Relaxed structures: AuAsS4

The amount of Ge in AuAsS4 was varied, by putting it in place of one As atom in cells of 36 and 24 atoms. In each cell the atoms and the lattice relaxed.

Ge substituting for As in AuAsS4 (P-1), 16.7% Ge, spin-polarized, relaxed in r2SCAN+D3(BJ):
36
Lattice="7.0207 6.8635 0.1558 -5.1378 1.815 8.0827 4.8976 -5.3582 7.4046" pbc="T T T"
Au 0.001 0.004 0.012
S 3.751 4.019 1.669
S 1.042 -0.847 3.706
Au 3.793 4.337 4.003
S 5.127 2.396 4.077
S -0.58 2.408 4.315
As 7.047 -0.629 5.614
Ge 1.423 -0.605 5.859
S 2.573 -2.495 6.052
As 2.742 6.514 6.088
S 8.031 1.223 6.219
S 3.829 4.635 6.337
S 2.38 1.288 6.535
S -3.318 1.484 6.63
S 5.247 -0.315 6.797
S -0.373 -0.273 7.127
S 0.931 6.776 7.252
Au 6.204 1.66 7.648
Au 0.575 1.676 7.976
S 5.856 -3.446 8.41
S 7.142 3.639 8.498
S 1.504 3.67 8.83
S 10.104 1.844 9.047
S 4.403 2.06 9.111
S 2.951 -1.308 9.311
S -1.273 2.108 9.398
As 4.047 -3.186 9.57
S 4.248 5.755 9.603
As 5.388 3.903 9.779
As -0.294 3.952 10.018
S 7.367 0.931 11.343
Au 2.974 -1.011 11.643
S 1.615 0.915 11.559
S 5.785 4.08 11.902
Au 4.347 5.968 11.955
S 3.009 -0.686 13.978

Ge substituting for As in AuAsS4 (P-1), 16.7% Ge, spin-polarized, relaxed in rVV10:
36
Lattice="6.8918 6.7653 0.0901 -5.232 1.9007 8.2515 4.8443 -5.3902 7.4187" pbc="T T T"
Au -0.006 0.006 0.014
S 3.732 4.036 1.632
S 0.89 -0.922 3.696
Au 3.655 4.288 4.016
S 5.084 2.363 4.101
S -0.576 2.458 4.42
As 6.868 -0.733 5.588
Ge 1.266 -0.637 5.882
S 2.467 -2.552 6.109
As 2.492 6.456 6.137
S 7.893 1.156 6.196
S 3.562 4.515 6.4
S 2.27 1.276 6.572
S 5.028 -0.377 6.786
S -3.392 1.546 6.769
S -0.559 -0.269 7.169
S 0.634 6.772 7.3
Au 6.055 1.602 7.676
Au 0.448 1.688 8.058
S 5.867 -3.48 8.477
S 7.059 3.591 8.553
S 9.896 1.74 9.04
S 1.442 3.685 8.963
S 4.242 2.019 9.192
S 2.929 -1.23 9.37
S -1.415 2.132 9.53
As 4.017 -3.166 9.644
S 4.103 5.784 9.668
As 5.273 3.894 9.86
As -0.396 4.007 10.165
S 7.092 0.845 11.358
S 1.362 0.892 11.657
Au 2.831 -1.007 11.752
S 5.679 4.096 12.02
Au 4.107 5.936 12.068
S 2.752 -0.75 14.137
